Trigonal Ni2AuAl4 from first principles

Ni2AuAl4 was derived from Ni2CuSn4 (R-3m) by replacing Sn by Al, then replacing Cu by Au.

The geometry is from r2SCAN (our DFT code, 500 eV cutoff) under symmetry constraints. Single-point runs followed with the hybrid HSE06 (our DFT code). Values from PBEsol (our DFT code) and the machine-learned potential MACE-MPA-0 follow a separate relaxation.

Computing times, on virtual CPUs of a shared AMD EPYC server
Method | k-points | One run
r2SCAN (our DFT code) | 10×10×10 | 71 s on 1 CPU
r2SCAN (VASP) | 10×10×10 | not given
PBEsol (our DFT code) | 10×10×10 | 37 s on 1 CPU
r2SCAN+rVV10 (our DFT code) | 10×10×10 | 83 s on 2 CPUs
HSE06 (our DFT code) | 8×8×8 | 42 s on 6 CPUs
MACE-MPA-0 | n/a | under 1 s on 1 CPU
One run is the wall time to compute the 7-atom cell from scratch, at fixed geometry with those k-points, plus any analysis of its bands, orbitals and charges, which differs between methods.

The properties listed below are for a state with no moment on Ni. HSE06 tends to make a metal's bands too wide and its moments too large, so a GGA is often nearer to measurement. The density of states is a broadened average over interpolated bands, and can be 20% or more from the value at the Fermi level itself.

Formation energy (eV/atom): r2SCAN gives −0.385, PBEsol gives −0.388, MACE-MPA-0 gives −0.407
Volume per atom (Å³): r2SCAN gives 15.56, PBEsol gives 15.43, MACE-MPA-0 gives 16.04
Bulk modulus (GPa): PBEsol gives 120, MACE-MPA-0 gives 102
Density of states at E_F (states/eV per atom): r2SCAN gives 0.42, HSE06 gives 0.35, PBEsol gives 0.44
Highest phonon at Γ (cm⁻¹): PBEsol gives 334, MACE-MPA-0 gives 316

It has no band gap in r2SCAN. It has none in HSE06 either. The force field EAM disagrees on the volume per atom, giving 17.62 Å³. RPA@r2SCAN in the program VASP has no result, as it didn't converge within the allowed steps.

At 0 K, PBEsol finds no imaginary vibration at the zone centre.

The crystal is trigonal (R-3m). Its primitive cell in extended XYZ format, in Å:
7
Lattice="-3.8182 0 0 1.9091 -3.3067 0 1.9091 1.1022 8.626" pbc="T T T"
Ni 0 0 2.591
Ni 0 -2.204 6.035
Au 0 0 0
Al 0 0 5.079
Al 0 -2.204 3.547
Al -1.909 -1.102 1.583
Al 1.909 -1.102 7.043